Monoclinic Pb3Zn2S3Se2 from first principles

Pb3Zn2S3Se2 was derived from Cd3Zn2S3Se2 (Cm; itself made from CdS by substitution) by replacing Cd by Pb.

How was it computed?
Structure relaxed by r2SCAN in the program VASP. Also run on that structure: the hybrid HSE06@PBE (GPAW). Relaxed separately: PBEsol (VASP).

Computing times, on virtual CPUs of a shared server
Method | k-points | One run
r2SCAN (VASP) | 7×7×7 | not given
r2SCAN (GPAW) | 7×7×7 | 24 min on 8 CPUs
PBEsol (VASP) | 7×7×7 | not given
mBJ (VASP) | 7×7×7 | not given
HSE06@PBE (GPAW) | 4×4×4 | 14 min on 8 CPUs
One run is the wall time to compute the 10-atom cell from scratch, at fixed geometry with those k-points, plus any analysis of its bands, orbitals and charges, which differs between methods.

An atom moved by 0.9 Å as the cell relaxed, so its bonds may not be those that it was built with. The cell's proportions changed by 46% as it relaxed. Spin-orbit coupling is left out of the properties listed below, though the crystal holds Pb. The formation energy's elemental references include the S8 molecule.

Where are the atoms?
data_Pb3Zn2S3Se2
_symmetry_space_group_name_H-M 'Cm'
_symmetry_Int_Tables_number 8
_cell_length_a 16.168
_cell_length_b 4.054
_cell_length_c 11.164
_cell_angle_alpha 90
_cell_angle_beta 131.95
_cell_angle_gamma 90
loop_
_atom_site_label
_atom_site_fract_x
_atom_site_fract_y
_atom_site_fract_z
S1 0.4393 0 0.6655
S2 0.7189 0 0.7217
S3 0.1836 0 0.9763
Zn1 0.3733 0 0.1681
Zn2 0.6362 0 0.8336
Se1 0.5157 0 0.1489
Se2 0.9327 0 0.3404
Pb1 0.9658 0 0.9296
Pb2 0.8224 0 0.4504
Pb3 0.1621 0 0.5154

What does the calculation predict?
Property | Method and value
Band gap (eV) | r2SCAN gives 1.46, HSE06@PBE gives 1.79, PBEsol gives 1.00
Formation energy (eV/atom) | r2SCAN gives −0.672, PBEsol gives −0.511
Volume per atom (Å³) | r2SCAN gives 27.21, PBEsol gives 26.26
Harmonic-mean electron mass (m_e) | r2SCAN gives 0.463, PBEsol gives 0.413

In r2SCAN the gap is indirect; the valence edge is mainly Se p and S p.

What is known of its stability?
At 0 K, the machine-learned potential PET-OMat-S finds no imaginary vibration in a supercell of 20 atoms.